Relaxed structures: Pb

In pure Pb, every Pb atom was replaced by Li or Tl. Each began in the structure of Pb, and the atoms and the lattice relaxed within its symmetry.

Pb (P63/mmc), relaxed in PBEsol (VASP):
{"group": "P6_3/mmc", "cell": {"a": 3.44, "c": 5.835}, "sites": [["Pb", "2c", "1/3", "2/3", 0.25]]}

Li (P63/mmc), relaxed in r2SCAN (GPAW):
{"group": "P6_3/mmc", "cell": {"a": 3.102, "c": 5.072}, "sites": [["Li", "2c", "1/3", "2/3", 0.25]]}
